Relaxed structures: In2Ga2SSe3

In In2Ga2SSe3, one S atom in 4 was replaced by P, As or Br. All runs used one cell of 32 atoms, in which the atoms and the lattice relaxed.

In2Ga2SSe3 (P3m1), relaxed in PBE+D3(BJ):
{"group": "P3m1", "cell": {"a": 3.852, "c": 16.174}, "sites": [["Ga", "1a", 0, 0, 0.9104], ["Ga", "1c", "2/3", "1/3", 0.5923], ["In", "1a", 0, 0, 0.0723], ["In", "1c", "2/3", "1/3", 0.4301], ["S", "1b", "1/3", "2/3", 0.6524], ["Se", "1b", "1/3", "2/3", 0.3447], ["Se", "1c", "2/3", "1/3", 0.158], ["Se", "1c", "2/3", "1/3", 0.8398]]}

P substituting for S in In2Ga2SSe3 (P3m1), 1 in 4, spin-polarized, relaxed in PBE+D3(BJ):
{"group": "P3m1", "cell": {"a": 7.734, "c": 15.852}, "sites": [["Ga", "1b", "1/3", "2/3", 0.0923], ["Ga", "1c", "2/3", "1/3", 0.4068], ["Ga", "3d", 0.1601, 0.3203, 0.4024], ["Ga", "3d", 0.334, 0.167, 0.0926], ["In", "1b", "1/3", "2/3", 0.9268], ["In", "1c", "2/3", "1/3", 0.5724], ["In", "3d", 0.1671, 0.3342, 0.5687], ["In", "3d", 0.3338, 0.1669, 0.9273], ["P", "1a", 0, 0, 0.337], ["S", "3d", 0.0006, 0.5003, 0.3489], ["Se", "1a", 0, 0, 0.6559], ["Se", "1c", "2/3", "1/3", 0.1643], ["Se", "1c", "2/3", "1/3", 0.8404], ["Se", "3d", 0.0019, 0.5009, 0.6573], ["Se", "3d", 0.1664, 0.3328, 0.8408], ["Se", "3d", 0.1665, 0.3331, 0.1634]]}

As substituting for S in In2Ga2SSe3 (P3m1), 1 in 4, spin-polarized, relaxed in PBE+D3(BJ):
{"group": "P3m1", "cell": {"a": 7.757, "c": 15.885}, "sites": [["As", "1a", 0, 0, 0.3319], ["Ga", "1b", "1/3", "2/3", 0.091], ["Ga", "1c", "2/3", "1/3", 0.408], ["Ga", "3d", 0.1628, 0.3255, 0.4038], ["Ga", "3d", 0.3344, 0.1672, 0.0919], ["In", "1b", "1/3", "2/3", 0.9259], ["In", "1c", "2/3", "1/3", 0.5734], ["In", "3d", 0.1675, 0.3349, 0.5698], ["In", "3d", 0.334, 0.167, 0.9269], ["S", "3d", 0.0009, 0.5005, 0.3502], ["Se", "1a", 0, 0, 0.6557], ["Se", "1c", "2/3", "1/3", 0.1636], ["Se", "1c", "2/3", "1/3", 0.8404], ["Se", "3d", 0.0015, 0.5008, 0.658], ["Se", "3d", 0.1662, 0.3324, 0.8408], ["Se", "3d", 0.1667, 0.3335, 0.162]]}

Br substituting for S in In2Ga2SSe3 (P3m1), 1 in 4, spin-polarized, relaxed in PBE+D3(BJ):
{"group": "P3m1", "cell": {"a": 7.799, "c": 16.112}, "sites": [["Br", "1a", 0, 0, 0.3527], ["Ga", "1b", "1/3", "2/3", 0.0891], ["Ga", "1c", "2/3", "1/3", 0.4029], ["Ga", "3d", 0.1913, 0.3825, 0.4125], ["Ga", "3d", 0.333, 0.1665, 0.0891], ["In", "1b", "1/3", "2/3", 0.9261], ["In", "1c", "2/3", "1/3", 0.5677], ["In", "3d", 0.1709, 0.3418, 0.5734], ["In", "3d", 0.333, 0.1665, 0.9265], ["S", "3d", 0.0043, 0.5022, 0.3438], ["Se", "1a", 0, 0, 0.6507], ["Se", "1c", "2/3", "1/3", 0.159], ["Se", "1c", "2/3", "1/3", 0.8423], ["Se", "3d", 0.1665, 0.333, 0.8417], ["Se", "3d", 0.1666, 0.3332, 0.1588], ["Se", "3d", 0.503, 0.0059, 0.6575]]}
